Relaxed structures: Zn3P2

In Zn3P2, one Zn atom in 24 (site 2 of 3) was replaced by Ga, Cd or Au. All runs used one cell of 40 atoms, in which the atoms and the lattice relaxed.

Zn3P2 (P42/nmc), relaxed in r2SCAN+SOC:
{"group": "P4_2/nmc", "origin": 2, "cell": {"a": 8.036, "c": 11.322}, "sites": [["P", "4c", 0.25, 0.75, 0.5032], ["P", "4d", 0.25, 0.25, 0.0041], ["P", "8f", 0.004, 0.504, 0.25], ["Zn", "8g", 0.0029, 0.75, 0.3975], ["Zn", "8g", 0.0333, 0.25, 0.8647], ["Zn", "8g", 0.0336, 0.75, 0.8565]]}

Zn3P2 (P42/nmc), relaxed in CAM-B3LYP+SOC:
{"group": "P4_2/nmc", "origin": 2, "cell": {"a": 8.114, "c": 11.525}, "sites": [["P", "4c", 0.25, 0.75, 0.5068], ["P", "4d", 0.25, 0.25, 0.0012], ["P", "8f", 0.0055, 0.5055, 0.25], ["Zn", "8g", 0.003, 0.75, 0.4058], ["Zn", "8g", 0.0406, 0.25, 0.8606], ["Zn", "8g", 0.0408, 0.75, 0.8515]]}

Ga substituting for Zn (site 2 of 3) in Zn3P2 (P42/nmc), 1 in 24, relaxed in r2SCAN:
40
Lattice="8.1076 0 0 0 8.0151 0.0172 0 0.0244 11.2895" pbc="T T T"
P 2.091 2.03 0.055
P 6.016 2.03 0.055
Zn 1.652 7.99 1.181
Zn 6.456 7.99 1.181
Zn 1.682 4.038 1.301
Zn 6.425 4.038 1.301
Ga 4.054 2.067 1.608
Zn 4.054 6.026 1.613
P 4.054 0.03 2.784
P 0 7.994 2.836
P 0 3.992 2.915
P 4.054 4.053 2.881
Zn 0 1.962 4.02
Zn 0 6.016 4.042
Zn 2.29 0.024 4.338
Zn 5.818 0.024 4.338
Zn 2.307 4.021 4.46
Zn 5.801 4.021 4.46
P 1.992 1.99 5.657
P 6.116 1.99 5.657
P 1.996 6.061 5.663
P 6.112 6.061 5.663
Zn 4.054 2.273 6.844
Zn 4.054 5.75 6.844
Zn 0 2.281 6.942
Zn 0 5.772 6.957
Zn 2.003 0.017 7.313
Zn 6.105 0.017 7.313
P 4.054 8.024 8.432
P 0 0.028 8.497
P 0 4.009 8.546
P 4.054 4.013 8.451
Zn 2.054 4.017 9.638
Zn 6.053 4.017 9.638
Zn 4.054 1.777 9.958
Zn 4.054 6.274 9.994
Zn 0 1.78 10.099
Zn 0 6.276 10.062
P 2.055 6 11.29
P 6.053 6 11.29

Ga substituting for Zn (site 2 of 3) in Zn3P2 (P42/nmc), 1 in 24, relaxed in PBEsol:
40
Lattice="8.0567 0 0 0 7.9689 0.0237 0 0.0336 11.1926" pbc="T T T"
P 2.068 2.002 0.06
P 5.989 2.002 0.06
Zn 1.683 7.929 1.214
Zn 6.373 7.929 1.214
Zn 1.698 4.014 1.306
Zn 6.358 4.014 1.306
Zn 4.028 6.032 1.548
Ga 4.028 2.094 1.596
P 4.028 0.053 2.755
P 4.028 4.088 2.848
P 0 7.887 2.831
P 0 3.92 2.901
Zn 0 1.898 4.009
Zn 0 5.928 4.059
Zn 2.248 0.042 4.29
Zn 5.809 0.042 4.29
Zn 2.259 4.025 4.393
Zn 5.798 4.025 4.393
P 1.988 2.012 5.6
P 6.068 2.012 5.6
P 1.994 6.045 5.626
P 6.063 6.045 5.626
Zn 4.028 2.22 6.811
Zn 4.028 5.739 6.817
Zn 0 2.266 6.88
Zn 0 5.801 6.922
Zn 1.993 0.046 7.223
Zn 6.064 0.046 7.223
P 0 0.062 8.416
P 4.028 3.981 8.388
P 4.028 7.977 8.368
P 0 4.003 8.47
Zn 2.038 3.978 9.583
Zn 6.019 3.978 9.583
Zn 4.028 1.778 9.882
Zn 0 6.23 9.943
Zn 4.028 6.187 9.889
Zn 0 1.81 10.008
P 2.029 5.971 11.185
P 6.028 5.971 11.185

Ga substituting for Zn (site 2 of 3) in Zn3P2 (P42/nmc), 1 in 24, relaxed in r2SCAN+SOC:
40
Lattice="8.106 0 0 0 8.0156 0.0177 0 0.0251 11.2928" pbc="T T T"
P 2.091 2.029 0.054
P 6.015 2.029 0.054
Zn 1.653 7.989 1.181
Zn 6.453 7.989 1.181
Zn 1.68 4.036 1.301
Zn 6.426 4.036 1.301
Ga 4.053 2.071 1.609
Zn 4.053 6.03 1.614
P 4.053 0.033 2.784
P 0 7.994 2.836
P 0 3.991 2.917
P 4.053 4.056 2.881
Zn 0 1.961 4.021
Zn 0 6.016 4.043
Zn 2.289 0.025 4.339
Zn 5.817 0.025 4.339
Zn 2.307 4.022 4.462
Zn 5.799 4.022 4.462
P 1.991 1.991 5.659
P 6.115 1.991 5.659
P 1.996 6.063 5.664
P 6.11 6.063 5.664
Zn 4.053 2.276 6.844
Zn 4.053 5.752 6.846
Zn 0 2.283 6.945
Zn 0 5.774 6.959
Zn 2.003 0.017 7.316
Zn 6.103 0.017 7.316
P 4.053 8.023 8.437
P 0 0.03 8.5
P 0 4.012 8.549
P 4.053 4.015 8.453
Zn 2.054 4.016 9.641
Zn 6.052 4.016 9.641
Zn 4.053 1.776 9.962
Zn 4.053 6.272 10
Zn 0 1.782 10.101
Zn 0 6.278 10.065
P 2.053 5.999 11.295
P 6.053 5.999 11.295

Ga substituting for Zn (site 2 of 3) in Zn3P2 (P42/nmc), 1 in 24, relaxed in HSE06:
40
Lattice="8.1269 0 0 0 8.0649 0.0197 0 0.0278 11.4494" pbc="T T T"
P 2.107 2.044 0.054
P 6.02 2.044 0.054
Zn 1.677 8.043 1.212
Zn 6.45 8.043 1.212
Zn 1.693 4.059 1.325
Zn 6.434 4.059 1.325
Ga 4.063 2.08 1.626
Zn 4.063 6.058 1.656
P 4.063 0.033 2.81
P 4.063 4.067 2.917
P 0 8.046 2.877
P 0 4.023 2.96
Zn 0 1.977 4.068
Zn 0 6.059 4.097
Zn 2.295 0.019 4.394
Zn 5.831 0.019 4.394
Zn 2.308 4.041 4.523
Zn 5.819 4.041 4.523
P 1.993 1.993 5.737
P 6.134 1.993 5.737
P 1.997 6.096 5.738
P 6.13 6.096 5.738
Zn 4.063 2.295 6.949
Zn 4.063 5.79 6.94
Zn 0 2.305 7.05
Zn 0 5.816 7.076
Zn 2.005 8.073 7.429
Zn 6.121 8.073 7.429
P 4.063 8.071 8.541
P 4.063 4.051 8.573
P 0 8.085 8.636
P 0 4.035 8.681
Zn 2.063 4.058 9.785
Zn 6.064 4.058 9.785
Zn 4.063 1.788 10.082
Zn 4.063 6.325 10.134
Zn 0 1.813 10.211
Zn 0 6.337 10.226
P 2.064 6.038 11.46
P 6.063 6.038 11.46

Cd substituting for Zn (site 2 of 3) in Zn3P2 (P42/nmc), 1 in 24, relaxed in r2SCAN:
40
Lattice="8.0503 0 0 0 8.0983 -0.0029 0 -0.0041 11.3709" pbc="T T T"
Zn 1.72 0.005 1.167
Zn 6.331 0.005 1.167
Zn 1.71 4.044 1.258
Zn 6.341 4.044 1.258
Zn 4.025 6.032 1.65
Cd 4.025 2.04 1.813
P 0 0.005 2.781
P 0 4.059 2.875
P 4.025 7.947 2.906
P 4.025 4.181 3.004
Zn 0 2.005 3.97
Zn 0 6.108 3.989
Zn 2.253 8.072 4.414
Zn 5.797 8.072 4.414
Zn 2.248 4.062 4.511
Zn 5.802 4.062 4.511
P 1.966 1.984 5.683
P 6.085 1.984 5.683
P 1.941 6.102 5.724
P 6.11 6.102 5.724
Zn 4.025 2.306 6.865
Zn 4.025 5.791 6.851
Zn 0 2.313 6.983
Zn 0 5.802 7.044
Zn 1.98 8.092 7.367
Zn 6.07 8.092 7.367
P 4.025 0.006 8.464
P 4.025 4.056 8.455
P 0 4.036 8.586
P 0 8.08 8.573
Zn 2.048 4.052 9.664
Zn 6.002 4.052 9.664
Zn 4.025 6.351 10.028
Zn 4.025 1.743 10.051
Zn 0 1.757 10.111
Zn 0 6.345 10.167
P 2.016 2.055 11.316
P 6.034 2.055 11.316
P 2.061 6.036 11.362
P 5.989 6.036 11.362

Cd substituting for Zn (site 2 of 3) in Zn3P2 (P42/nmc), 1 in 24, relaxed in PBEsol:
40
Lattice="8.0019 0 0 0 8.0399 -0.005 0 -0.007 11.2654" pbc="T T T"
Zn 1.756 0.012 1.192
Zn 6.246 0.012 1.192
Zn 1.749 4.017 1.261
Zn 6.253 4.017 1.261
Zn 4.001 5.98 1.592
Cd 4.001 2.014 1.771
P 0 0.02 2.764
P 0 4.041 2.839
P 4.001 7.874 2.88
P 4.001 4.146 2.968
Zn 0 2.006 3.971
Zn 0 6.072 3.98
Zn 2.191 4.021 4.434
Zn 5.811 4.021 4.434
Zn 2.196 8.008 4.355
Zn 5.806 8.008 4.355
P 1.964 1.97 5.633
P 6.038 1.97 5.633
P 1.934 6.037 5.666
P 6.068 6.037 5.666
Zn 4.001 2.253 6.834
Zn 4.001 5.79 6.809
Zn 0 2.249 6.937
Zn 0 5.79 6.995
Zn 1.966 8.031 7.26
Zn 6.036 8.031 7.26
P 4.001 0.006 8.375
P 4.001 4.034 8.385
P 0 4.001 8.511
P 0 8.017 8.485
Zn 2.036 4.026 9.61
Zn 5.966 4.026 9.61
Zn 4.001 1.768 9.936
Zn 4.001 6.27 9.913
Zn 0 1.774 9.996
Zn 0 6.256 10.046
P 2.002 2.032 11.207
P 6 2.032 11.207
P 2.042 6.007 11.254
P 5.96 6.007 11.254

Cd substituting for Zn (site 2 of 3) in Zn3P2 (P42/nmc), 1 in 24, relaxed in r2SCAN+SOC:
40
Lattice="8.0523 0 0 0 8.0998 -0.0025 0 -0.0035 11.3661" pbc="T T T"
Zn 1.719 0.006 1.165
Zn 6.333 0.006 1.165
Zn 1.711 4.044 1.256
Zn 6.341 4.044 1.256
Zn 4.026 6.033 1.65
Cd 4.026 2.04 1.81
P 0 0.006 2.781
P 0 4.059 2.872
P 4.026 7.952 2.907
P 4.026 4.178 3.002
Zn 0 2.006 3.969
Zn 0 6.108 3.988
Zn 2.253 8.074 4.414
Zn 5.8 8.074 4.414
Zn 2.249 4.062 4.51
Zn 5.803 4.062 4.51
P 1.967 1.985 5.681
P 6.085 1.985 5.681
P 1.941 6.103 5.721
P 6.111 6.103 5.721
Zn 4.026 2.307 6.863
Zn 4.026 5.792 6.85
Zn 0 2.313 6.978
Zn 0 5.804 7.041
Zn 1.981 8.094 7.365
Zn 6.071 8.094 7.365
P 4.026 0.006 8.463
P 4.026 4.057 8.454
P 0 4.037 8.582
P 0 8.082 8.568
Zn 2.049 4.053 9.661
Zn 6.004 4.053 9.661
Zn 4.026 1.745 10.048
Zn 4.026 6.352 10.026
Zn 0 1.757 10.107
Zn 0 6.348 10.162
P 2.018 2.057 11.312
P 6.035 2.057 11.312
P 2.061 6.038 11.357
P 5.991 6.038 11.357

Cd substituting for Zn (site 2 of 3) in Zn3P2 (P42/nmc), 1 in 24, relaxed in HSE06:
40
Lattice="8.1102 0 0 0 8.151 -0.0024 0 -0.0034 11.4602" pbc="T T T"
Zn 1.732 0.001 1.181
Zn 6.378 0.001 1.181
Zn 1.724 4.072 1.284
Zn 6.387 4.072 1.284
Zn 4.055 6.075 1.658
Cd 4.055 2.059 1.803
P 0 0 2.814
P 0 4.081 2.914
P 4.055 8.015 2.905
P 4.055 4.201 3.008
Zn 0 2.012 4.012
Zn 0 6.144 4.032
Zn 2.275 8.13 4.435
Zn 5.835 8.13 4.435
Zn 2.272 4.09 4.543
Zn 5.838 4.09 4.543
P 1.979 1.997 5.727
P 6.131 1.997 5.727
P 1.958 6.149 5.764
P 6.152 6.149 5.764
Zn 4.055 2.319 6.923
Zn 4.055 5.829 6.913
Zn 0 2.33 7.045
Zn 0 5.839 7.097
Zn 1.995 -0.003 7.423
Zn 6.115 -0.003 7.423
P 4.055 0.006 8.523
P 4.055 4.08 8.534
P 0 8.137 8.631
P 0 4.067 8.664
Zn 2.063 4.073 9.748
Zn 6.047 4.073 9.748
Zn 4.055 1.754 10.127
Zn 4.055 6.391 10.103
Zn 0 1.766 10.196
Zn 0 6.385 10.24
P 2.035 2.072 11.413
P 6.075 2.072 11.413
P 2.077 6.071 11.45
P 6.033 6.071 11.45

Au substituting for Zn (site 2 of 3) in Zn3P2 (P42/nmc), 1 in 24, relaxed in r2SCAN (doubtful: the result may have an error that comes from the set-up or the analysis):
40
Lattice="8.0471 -0.0017 -0.0046 -0.0018 7.998 -0.0032 -0.0065 -0.0044 11.4051" pbc="T T T"
P 2.039 5.977 0.077
Zn 6.389 0.059 1.094
Zn 6.39 3.983 1.181
Zn 1.864 0.064 1.299
Zn 1.843 3.952 1.368
Zn 4.165 5.971 1.711
Au 4.68 2.011 1.838
P 8.021 0.03 2.777
P 8.023 4.004 2.863
P 3.967 7.974 2.881
P 3.983 4.009 2.953
Zn 7.893 1.991 4.008
Zn 7.946 6.039 3.959
Zn 2.17 0.025 4.367
Zn 2.182 3.965 4.448
Zn 5.718 7.99 4.436
Zn 5.697 3.996 4.549
P 1.927 6.024 5.631
P 1.912 1.967 5.713
P 6.055 6.025 5.716
P 6.026 1.962 5.758
Zn 3.956 5.742 6.862
Zn 3.945 2.241 6.952
Zn 0.001 5.74 6.985
Zn 8.013 2.25 7.056
Zn 1.95 7.929 7.324
Zn 6.029 7.944 7.409
P 3.951 4.044 8.479
P 3.971 7.978 8.48
P 8.032 4.047 8.584
P 8.035 7.944 8.568
Zn 5.964 4.054 9.625
Zn 2.003 4.013 9.769
Zn 0.09 1.707 10.128
Zn 3.946 1.69 10.108
Zn 3.947 6.256 10.099
Zn 0.032 6.244 10.218
P 6.037 2.043 11.16
P 2.008 2.035 11.378
P 5.963 5.99 11.387

Au substituting for Zn (site 2 of 3) in Zn3P2 (P42/nmc), 1 in 24, relaxed in PBEsol (doubtful: the result may have an error that comes from the set-up or the analysis):
40
Lattice="7.9742 -0.0079 -0.0026 -0.0079 7.9603 -0.003 -0.0037 -0.0041 11.3032" pbc="T T T"
P 5.907 5.969 -0.005
P 2.006 5.969 0.112
Zn 6.286 0.066 1.096
Zn 6.281 3.945 1.173
Zn 1.886 0.093 1.321
Zn 1.861 3.93 1.372
Zn 4.095 5.924 1.702
Au 4.572 1.978 1.78
P 7.937 0.063 2.753
P 7.934 3.998 2.835
P 3.957 3.966 2.932
P 3.939 7.914 2.872
Zn 7.887 6.032 3.934
Zn 7.84 2.001 4.025
Zn 2.122 0.013 4.316
Zn 2.138 3.914 4.385
Zn 5.741 3.951 4.448
Zn 5.727 7.95 4.382
P 1.905 5.962 5.557
P 1.876 1.943 5.676
P 5.95 1.946 5.733
P 5.992 5.969 5.653
Zn 3.921 5.744 6.806
Zn 3.894 2.208 6.922
Zn -0.003 5.721 6.926
Zn 7.921 2.184 7.044
Zn 1.944 7.857 7.217
Zn 5.995 7.879 7.303
P 3.892 4.039 8.409
P 3.95 7.928 8.393
P 7.946 4.025 8.522
P 0.008 7.887 8.498
Zn 5.89 4.064 9.581
Zn 1.972 4.036 9.732
Zn 0.108 1.741 9.991
Zn 3.923 1.737 9.96
Zn 3.902 6.219 10.015
Zn 0.019 6.185 10.13
P 5.997 2.027 11.034
P 2.007 2.027 11.272

Au substituting for Zn (site 2 of 3) in Zn3P2 (P42/nmc), 1 in 24, relaxed in r2SCAN+SOC (doubtful: the result may have an error that comes from the set-up or the analysis):
40
Lattice="8.0455 -0.0015 -0.002 -0.0016 7.9967 -0.0028 -0.0029 -0.0038 11.4058" pbc="T T T"
P 2.04 5.975 0.078
Zn 6.383 0.058 1.103
Zn 6.385 3.985 1.187
Zn 1.863 0.062 1.3
Zn 1.844 3.95 1.368
Zn 4.166 5.973 1.716
Au 4.687 2.012 1.835
P 8.021 0.029 2.78
P 8.024 4.003 2.865
P 3.971 7.982 2.879
P 3.988 4.004 2.951
Zn 7.888 1.991 4.009
Zn 7.944 6.037 3.964
Zn 2.172 0.027 4.366
Zn 2.184 3.965 4.443
Zn 5.716 7.988 4.441
Zn 5.694 3.996 4.555
P 1.931 6.024 5.63
P 1.914 1.969 5.712
P 6.056 6.025 5.72
P 6.028 1.962 5.761
Zn 3.956 5.742 6.865
Zn 3.945 2.244 6.952
Zn 0.005 5.738 6.986
Zn 8.015 2.252 7.058
Zn 1.953 7.931 7.322
Zn 6.031 7.945 7.413
P 3.954 4.044 8.482
P 3.973 7.976 8.481
P 8.034 4.046 8.588
P 8.038 7.944 8.571
Zn 5.966 4.053 9.63
Zn 2.006 4.011 9.772
Zn 0.092 1.703 10.133
Zn 3.946 1.688 10.109
Zn 3.951 6.256 10.101
Zn 0.037 6.245 10.22
P 6.035 2.043 11.162
P 2.009 2.034 11.381
P 5.966 5.991 11.389

Au substituting for Zn (site 2 of 3) in Zn3P2 (P42/nmc), 1 in 24, relaxed in HSE06 (doubtful: the result may have an error that comes from the set-up or the analysis):
40
Lattice="8.1034 0.0008 0.0004 0.0007 8.0619 -0.0042 0.0005 -0.0057 11.4854" pbc="T T T"
P 2.055 6.016 0.065
Zn 6.418 0.047 1.131
Zn 6.426 4.024 1.217
Zn 1.872 0.061 1.3
Zn 1.854 3.974 1.379
Zn 4.154 6.021 1.701
Au 4.675 2.031 1.841
P 8.08 0.024 2.814
P 8.082 4.035 2.902
P 4.001 8.045 2.887
P 4.013 4.042 2.966
Zn 7.996 2.005 4.049
Zn 8.034 6.084 4.006
Zn 2.206 0.022 4.406
Zn 5.776 8.051 4.446
Zn 2.221 4.008 4.5
Zn 5.763 4.033 4.556
P 1.946 6.079 5.69
P 1.93 1.982 5.755
P 6.076 1.977 5.785
P 6.101 6.075 5.754
Zn 3.997 5.789 6.925
Zn 3.988 2.272 6.991
Zn 8.097 5.788 7.048
Zn 8.065 2.28 7.106
Zn 1.967 8.017 7.385
Zn 6.074 8.029 7.443
P 4.007 8.048 8.528
P 3.998 4.07 8.552
P 8.085 8.016 8.623
P 8.101 4.077 8.661
Zn 6.021 4.067 9.707
Zn 2.03 4.032 9.84
Zn 0.085 1.718 10.206
Zn 3.986 1.704 10.179
Zn 3.986 6.306 10.15
Zn 0.032 6.298 10.282
P 6.077 2.057 11.271
P 2.025 2.047 11.455
P 6.005 6.032 11.468
